Computed properties of SrPt2ZnAl (I-4m2)

This crystal was derived from SrPt2GaAl (I-4m2) by replacing Ga by Zn.

Method
r2SCAN: meta-GGA DFT (our DFT code), gave the structure
HSE06: hybrid DFT (our DFT code), relaxed for itself

Computing times, on virtual CPUs of a shared AMD EPYC server
Method | k-points | One run
r2SCAN (our DFT code) | 9×9×9 | 55 s on 1 CPU
LAK (VASP) | 9×9×9 | not given
MS0 (VASP) | 9×9×9 | not given
HSE06 (our DFT code) | 7×7×7 | 55 s on 4 CPUs
HSE03 (our DFT code) | 7×7×7 | 50 s on 4 CPUs
One run is the wall time to compute the 5-atom cell from scratch, at fixed geometry with those k-points, plus any analysis of its bands, orbitals and charges, which differs between methods.

The plasma energy is the unscreened one, from the bands' slopes on the Fermi surface, which was sampled on a fine grid of its own, and not on the k-mesh. It is not the plasmon's energy, which is shifted by transitions between bands. Among metals that have been measured, Drude fits to optical data mostly come within 10% of such values for simple and noble metals. They are up to about 40% lower for transition metals and their compounds, and lower still for strongly correlated ones. The mean over directions is a root mean square. Spin-orbit coupling can matter with Pt: in tests on metals with 5d elements, it lowered the plasma energy by 5% typically and 17% at most. The resistivity is only the part that phonons cause in a perfect, ordered crystal, by the Boltzmann equation with harmonic phonons and no thermal expansion. In tests, half of 74 compounds measured 1.1 to 2 times r2SCAN's value, or 1.2 to 2.1 times PBEsol's, in part from their defects. A quarter measured more, carbides often several times as much, and a few about a third less than was computed. Spin-orbit coupling is left out, and can matter with Pt: in tests with Ta, W, Re, Ir and Pt, leaving it out put the resistivity 4 to 36% low. The mean over directions is the inverse of the mean conductivity, and is near a polycrystal's value. HSE06 tends to make a metal's bands too wide and its moments too large, so a GGA is often nearer to measurement.

Structure
data_SrPt2ZnAl
_symmetry_space_group_name_H-M 'I-4m2'
_symmetry_Int_Tables_number 119
_cell_length_a 4.19
_cell_length_b 4.19
_cell_length_c 11.241
_cell_angle_alpha 90
_cell_angle_beta 90
_cell_angle_gamma 90
loop_
_atom_site_label
_atom_site_fract_x
_atom_site_fract_y
_atom_site_fract_z
Al1 0 0.5 0.25
Zn1 0.5 0 0.25
Sr1 0 0 0
Pt1 0 0 0.3783

Stability
At 0 K, r2SCAN finds no imaginary vibration in a supercell of 135 atoms.

Properties
Property | r2SCAN | HSE06
Formation energy (eV/atom) | −0.905 | −0.902
Volume per atom (Å³) | 19.73 | 19.92
Resistivity from phonons at 300 K (mean over directions), in μΩ cm | 11.3 | n/a
Drude plasma energy (mean over directions), in eV | 5.64 | n/a

It has no band gap in r2SCAN. It has none in HSE06 or HSE03 either.